Relaxed structures: Ca2Mg3Ga

One point defect at a time was put into Ca2Mg3Ga: Mg vacancy; Ga-on-Mg antisite. The perfect cell has 24 atoms. Its lattice was held, and the atoms relaxed.

A neutral Mg vacancy in Ca2Mg3Ga (R-3m), 24-atom cell, relaxed in r2SCAN:
{"group": "C2/m", "cell": {"a": 12.06, "b": 12.018, "c": 8.513, "beta": 90.28}, "sites": [["Ca", "4i", 0.1228, 0.5, 0.6266], ["Ca", "4i", 0.1231, 0, 0.6236], ["Ca", "8j", 0.1287, 0.2503, 0.8719], ["Ga", "4h", 0, 0.2436, 0.5], ["Ga", "4i", 0.2455, 0.5, 0.9971], ["Mg", "2b", 0, 0.5, 0], ["Mg", "4f", 0.25, 0.25, 0.5], ["Mg", "8j", 0.1249, 0.1225, 0.2408], ["Mg", "8j", 0.1258, 0.3739, 0.2485]]}

A neutral Mg vacancy in Ca2Mg3Ga (R-3m), 24-atom cell, relaxed in PBEsol:
{"group": "C2/m", "cell": {"a": 11.964, "b": 11.948, "c": 8.454, "beta": 90.11}, "sites": [["Ca", "4i", 0.123, 0, 0.6245], ["Ca", "4i", 0.1234, 0.5, 0.6272], ["Ca", "8j", 0.1289, 0.2504, 0.8721], ["Ga", "4h", 0, 0.2432, 0.5], ["Ga", "4i", 0.247, 0.5, 0.9991], ["Mg", "2b", 0, 0.5, 0], ["Mg", "4f", 0.25, 0.25, 0.5], ["Mg", "8j", 0.1235, 0.1226, 0.239], ["Mg", "8j", 0.1253, 0.374, 0.2492]]}

A neutral Ga-on-Mg antisite in Ca2Mg3Ga (R-3m), 24-atom cell, relaxed in r2SCAN:
{"group": "C2/m", "cell": {"a": 12.06, "b": 12.018, "c": 8.513, "beta": 90.28}, "sites": [["Ca", "4i", 0.1204, 0, 0.6344], ["Ca", "4i", 0.1247, 0.5, 0.6312], ["Ca", "8j", 0.1259, 0.2445, 0.8764], ["Ga", "2a", 0, 0, 0], ["Ga", "4h", 0, 0.2445, 0.5], ["Ga", "4i", 0.2467, 0.5, 0.9997], ["Mg", "2b", 0, 0.5, 0], ["Mg", "4f", 0.25, 0.25, 0.5], ["Mg", "8j", 0.1229, 0.1227, 0.2402], ["Mg", "8j", 0.125, 0.3748, 0.25]]}

A neutral Ga-on-Mg antisite in Ca2Mg3Ga (R-3m), 24-atom cell, relaxed in PBEsol:
{"group": "C2/m", "cell": {"a": 11.964, "b": 11.948, "c": 8.454, "beta": 90.11}, "sites": [["Ca", "4i", 0.1202, 0, 0.6347], ["Ca", "4i", 0.1248, 0.5, 0.6316], ["Ca", "8j", 0.126, 0.2444, 0.8761], ["Ga", "2a", 0, 0, 0], ["Ga", "4h", 0, 0.2445, 0.5], ["Ga", "4i", 0.2488, 0.5, 0.0014], ["Mg", "2b", 0, 0.5, 0], ["Mg", "4f", 0.25, 0.25, 0.5], ["Mg", "8j", 0.1228, 0.123, 0.2408], ["Mg", "8j", 0.1248, 0.3749, 0.2502]]}
